Crystal record: Ge2ZrTiO6 (P4/mmm)

The starting structure is that of PbTiO3 (Pm-3m), with Pb replaced by Ge and half of the Ti replaced by Zr in one ordered arrangement.

How was it computed?
The geometry is from PBE (VASP, 520 eV cutoff) under symmetry constraints. Values from the machine-learned potential SevenNet-l3i5 follow a separate relaxation.

Computing times, on virtual CPUs of a shared server
Method | k-points | One run
PBE (VASP) | 8×8×4 | 3.3 min on 2 CPUs
SevenNet-l3i5 | n/a | under 1 s on 1 CPU
One run is the wall time to compute the 10-atom cell from scratch, at fixed geometry with those k-points, plus any analysis of its bands, orbitals and charges, which differs between methods.

A machine-learned potential finds that this structure, once disturbed, distorts and gains at least 305 meV per atom.

Where are the atoms?
The crystal is tetragonal (P4/mmm). Its primitive cell in POSCAR format:
Ge2ZrTiO6
1.0
4.0356 0 0
0 4.0356 0
0 0 7.9761
O Ti Ge Zr
6 1 2 1
Direct
0 0.5 0
0.5 0 0
0.5 0.5 0.736
0 0.5 0.5
0.5 0 0.5
0.5 0.5 0.264
0.5 0.5 0.5
0 0 0.7269
0 0 0.2731
0.5 0.5 0

Zr has 6 O at 2.02 to 2.11 Å; Ti has 6 O at 1.88 to 2.02 Å.

What does the calculation predict?
Property | Method and value
Band gap (eV) | PBE gives 1.03
Formation energy (eV/atom) | PBE gives −2.018, SevenNet-l3i5 gives −1.934
Volume per atom (Å³) | PBE gives 12.99, SevenNet-l3i5 gives 13.10
Harmonic-mean electron mass (m_e) | PBE gives 0.268

In PBE the gap is indirect; the valence edge is mainly O p; the conduction edge is mainly Ge p.

What is known of its stability?
At 0 K, SevenNet-l3i5 finds it unstable, with imaginary vibration at the zone centre (down to 278i cm⁻¹).